Crystal record: Ca2CdZnTe2Se2 (Pmm2)

Ca2CdZnTe2Se2 was derived from Mg2CdZnTe4 (Pmm2; itself made from MgCdTe2 by substitution) by replacing 50% of the Te by Se in an ordered pattern, then replacing Mg by Ca.

Method
Structure relaxed by r2SCAN in our DFT code. Also run on that structure: the hybrid HSE06 (our DFT code). Relaxed separately: PBEsol (our DFT code).

Computing times, on virtual CPUs of a shared AMD EPYC server
Method | k-points | One run
r2SCAN (our DFT code) | 6×3×5 | 85 s on 1 CPU
PBEsol (our DFT code) | 6×3×5 | 51 s on 1 CPU
r2SCAN+SOC (our DFT code) | 6×3×5 | 96 s on 2 CPUs
mTASK (VASP) | 6×3×5 | not given
HISS (our DFT code) | 4×2×3 | 1.9 min on 1 CPU
HSE06 (our DFT code) | 4×2×3 | 85 s on 1 CPU
One run is the wall time to compute the 8-atom cell from scratch, at fixed geometry with those k-points, plus any analysis of its bands, orbitals and charges, which differs between methods.

Spin-orbit coupling is left out of the properties listed below, though the crystal holds Te.

Structure
The crystal is orthorhombic (Pmm2). Its primitive cell in POSCAR format:
Ca2CdZnTe2Se2
1.0
0 4.4301 0
9.2368 0 0
0 0 -6.5952
Ca Zn Cd Se Te
2 1 1 2 2
Direct
0.5 0.2431 0.5274
0.5 0.7569 0.5274
0 0 0.986
0 0.5 0.9889
0.5 0 0.7887
0.5 0.5 0.7554
0 0.2377 0.213
0 0.7623 0.213

Ca has 2 Se at 2.81 to 2.83 and 2 Te at 3.03 Å; Zn has 2 Se at 2.57 and 2 Te at 2.66 Å; Cd has 2 Se at 2.70 and 2 Te at 2.84 Å.

Stability
At 0 K, r2SCAN finds no imaginary vibration at the zone centre, though PBEsol finds almost no stiffness against one strain.

Properties
Property | r2SCAN | HSE06 | PBEsol
Band gap (eV) | 1.53 | 1.97 | 1.04
Formation energy (eV/atom) | −1.188 | n/a | −0.956
Volume per atom (Å³) | 33.73 | n/a | 32.80
Mean static permittivity | 8.7 | n/a | n/a
Harmonic-mean electron mass (m_e) | 0.215 | n/a | 0.186
Mean electronic permittivity | 5.29 | n/a | n/a

In r2SCAN the gap is direct; the valence edge is mainly Te p. mTASK in the program VASP disagrees on the band gap, giving 2.83 eV.